Hexagonal AgInSn from first principles

This crystal was modelled from AuInSn (P63mc) by replacing Au by Ag.

How was it computed?
The geometry is from r2SCAN (our DFT code, 500 eV cutoff) under symmetry constraints. Values from PBEsol (our DFT code) follow a separate relaxation.

Computing times, on virtual CPUs of a shared AMD EPYC server
Method | k-points | One run
r2SCAN (our DFT code) | 10×10×5 | 45 s on 1 CPU
PBEsol (our DFT code) | 10×10×5 | 39 s on 1 CPU
mBEEF (VASP) | 10×10×5 | not given
r2SCAN+rVV10 (VASP) | 10×10×5 | not given
HSE06 (our DFT code) | 8×8×4 | 71 s on 6 CPUs
HISS (our DFT code) | 8×8×4 | 87 s on 6 CPUs
One run is the wall time to compute the 6-atom cell from scratch, at fixed geometry with those k-points, plus any analysis of its bands, orbitals and charges, which differs between methods.

The plasma energy is the unscreened one, from the bands' slopes on the Fermi surface, which was sampled on a fine grid of its own, and not on the k-mesh. It is not the plasmon's energy, which is shifted by transitions between bands. Among metals that have been measured, Drude fits to optical data mostly come within 10% of such values for simple and noble metals. They are up to about 40% lower for transition metals and their compounds, and lower still for strongly correlated ones. The mean over directions is a root mean square. The product ρλ of resistivity and mean free path follows from the Fermi surface alone, which was sampled on a fine grid of its own, and not on the k-mesh. It assumes one mean free path λ for all electrons, and gives neither ρ nor λ by itself. The smaller it is, the less resistivity a thin film's or wire's surfaces add. As a guide to real films it is rough: among metals that have been measured, fits to resistivity against thickness match it for some, and are larger for most, at times tenfold. The mean over directions is a harmonic one.

Where are the atoms?
Hexagonal, P63mc (No. 186), with a = 4.563 Å, c = 8.121 Å
In 2a (0, 0, 0.145)
Sn 2b (1/3, 2/3, 0.358)
Ag 2b (2/3, 1/3, 0.498)

What does the calculation predict?
Formation energy (eV/atom): r2SCAN gives 0.068, PBEsol gives 0.017
Volume per atom (Å³): r2SCAN gives 24.41, PBEsol gives 23.74
Drude plasma energy (mean over directions), in eV: r2SCAN gives 7.23, PBEsol gives 7.19
Resistivity times mean free path, ρλ (mean over directions), in 10⁻¹⁶ Ω m²: r2SCAN gives 10.2, PBEsol gives 10.1

It has no band gap in r2SCAN. It has none in HSE06 or HISS either.

What is known of its stability?
At 0 K, PBEsol finds an imaginary vibration in a supercell of 432 atoms, which may only come from too few k-points. In r2SCAN it is unstable against its elements.